Trigonal Mn4Fe8Ge3Si from first principles

The starting structure is Materials Project mp-1222097.

VASP relaxed the atoms and the lattice in PBE, with PBE PAW potentials (Si, Mn_pv, Fe_pv, Ge_d), a 520 eV cutoff, Gaussian smearing of 0.1 eV and 7×7×7 k-points along the computed cell's own vectors. The spins are collinear and spin–orbit coupling is left out, so no moment has an orbital part. An atom's moment is the part within a sphere round it, so the atoms' moments needn't add up to the cell's. In a test, such moments on V to Ni lay typically 0.2 to 0.4 μB from measured ordered moments. In a test, a search of spin orders like the one below ended with antiparallel spins for three in four known antiferromagnets, and with parallel ones for seven in eight ferromagnets.

Computing times, on virtual CPUs of a shared server
Method | k-points | Work | Runs | Total CPU time
PBE (VASP) | 7×7×7 | 1 cell of 16 atoms, relaxed | 8 | 9 h
A total includes any relaxation, mostly from another method's geometry, and further runs for band edges, spin states, other properties or references, whose cells and meshes can differ.

The PBE formation energy is against the pure elements, each relaxed by the same method, and has no fitted corrections. In a test on known compounds, such values lay typically 0.05 eV per atom from measured enthalpies, and over 0.18 in one case of ten. It doesn't show whether the crystal is stable against other compounds.

The crystal is trigonal (R-3m). Its 16-atom cell in POSCAR format:
Mn4Fe8Ge3Si
1.0
2.0024 3.4682 0
-2.0024 3.4682 0
0 -2.3121 13.098
Si Mn Fe Ge
1 4 8 3
Direct
0.5 0.5 0.5
0.6243 0.6243 0.873
0.3757 0.3757 0.127
0.8745 0.8745 0.6236
0.1255 0.1255 0.3764
0.9369 0.9369 0.8107
0.6864 0.6864 0.0592
0.1858 0.1858 0.5574
0.4393 0.4393 0.318
0.5607 0.5607 0.682
0.3136 0.3136 0.9408
0.8142 0.8142 0.4426
0.0631 0.0631 0.1893
0.7503 0.7503 0.2509
0 0 0
0.2497 0.2497 0.7491

Spin moments in μB, in the same order of atoms:
PBE: 0.00 2.61 −2.61 2.51 −2.51 0.60 −0.59 0.36 −0.37 0.37 0.59 −0.36 −0.60 0.04 0.00 −0.04

Net spin moment of the 16-atom cell: PBE gives 0.00 μB
Formation energy: PBE gives −0.163 eV/atom
Volume: PBE gives 11.37 Å³ per atom

In PBE the state given has antiparallel spins that cancel, and no gap or one of under 0.1 eV. Its spins started with sizes of 4 μB on Mn and 3 μB on some of the Fe. The crystal was first relaxed from a start with parallel spins, and two other patterns of signs were then tried at that geometry. The lower lay 3 meV per atom of Fe or Mn below the first state, so it was relaxed in its turn and is the one given. The first had parallel spins, with a net moment of 12.05 μB for this cell. So small a difference leaves the true order open. The relaxation kept the symmetry of the atoms and their starting spins. Any distortions of under 0.02 Å were then averaged out.